FeCuGa2 (P4/mmm)

This crystal was built from FeNiGa2 (P4/mmm) by replacing Ni by Cu.

How was it computed?
Structure relaxed by PBEsol in the program Quantum ESPRESSO. Also run on that structure: v2-sregTM (VASP). Relaxed separately: the machine-learned potential SevenNet-0 and r2SCAN (GPAW).

Computing times, on virtual CPUs of a shared AMD EPYC server
Method | k-points | One run
PBEsol (Quantum ESPRESSO) | 10×10×13 | 4.1 min on 8 CPUs
v2-sregTM (VASP) | 10×10×13 | not given
r2SCAN (GPAW) | 10×10×13 | not given
RPA@PBEsol (VASP) | n/a | not given
SevenNet-0 | n/a | under 1 s on 1 CPU
PBEsol+DMFT (w2dynamics) | 20×16×16 | not given
One run is the wall time to compute the 4-atom cell from scratch, at fixed geometry with those k-points, plus any analysis of its bands, orbitals and charges, which differs between methods. The RPA's time for a cell covers about twenty starts of its program, on the primitive cell and several k-meshes, which count as one run. DMFT's k-points and times are for primitive cells, which can have fewer atoms, and one run covers its bands and all the iterations of its loop.

The Fermi velocity is from interpolated bands, which at times puts it 10 to 20% too low. v2-sregTM is a simplified and regularised form of Tao and Mo's meta-GGA. The density of states is a broadened average over interpolated bands, and can be 20% or more from the value at the Fermi level itself. The spins were started parallel, and another order may lie lower.

What does the calculation predict?
Property | PBEsol | SevenNet-0 | v2-sregTM | r2SCAN
Formation energy (eV/atom) | −0.094 | −0.110 | n/a | n/a
Spin moment per atom (μB) | 0.38 | n/a | 0.36 | 0.61
Volume per atom (Å³) | 12.38 | 12.98 | n/a | n/a
Bulk modulus (GPa) | n/a | 114 | n/a | n/a
Density of states at E_F (states/eV per atom) | 0.56 | n/a | 0.48 | 0.35
Mean Fermi velocity (10⁵ m/s) | 4.1 | n/a | 4.9 | 6.1

It has no band gap in PBEsol, and the states at the Fermi level are mainly Fe d. Dynamical mean-field theory (PBEsol+DMFT in w2dynamics; U = 6.6 eV and J = 0.82 eV on Fe d) describes the paramagnet at 600 K. Such results depend on U and J. The paramagnet is a metal whose quasiparticles are damped, so its mass enhancement is rough. It has a mass enhancement of 2.7 and unscreened d moments of up to 1.1 μB.

What is known of its stability?
At 0 K, SevenNet-0 finds it unstable, with imaginary vibration in a supercell of 64 atoms (down to 50i cm⁻¹). The RPA's numerical error is about 5 meV per atom in a crystal with a clear gap and 15 in one without (40 in a magnetic metal), or at times three times that, so it doesn't resolve smaller differences. Its formation energies count from magnetic elements whose own energies can be 0.1 to 0.2 eV per atom off. In RPA@PBEsol (VASP), at the PBEsol geometry and so with some strain energy, this crystal's formation energy from the elements is −0.073 eV/atom.

Where are the atoms?
The crystal is tetragonal (P4/mmm). Its primitive cell in JSON:
{"lattice_angstrom": [[-3.9469, 0.0, 0.0], [0.0, -3.9469, 0.0], [0.0, 0.0, 3.1786]], "species": ["Fe", "Cu", "Ga", "Ga"], "fractional": [[0.0, 0.0, 0.0], [0.5, 0.5, 0.0], [0.0, 0.5, 0.5], [0.5, 0.0, 0.5]]}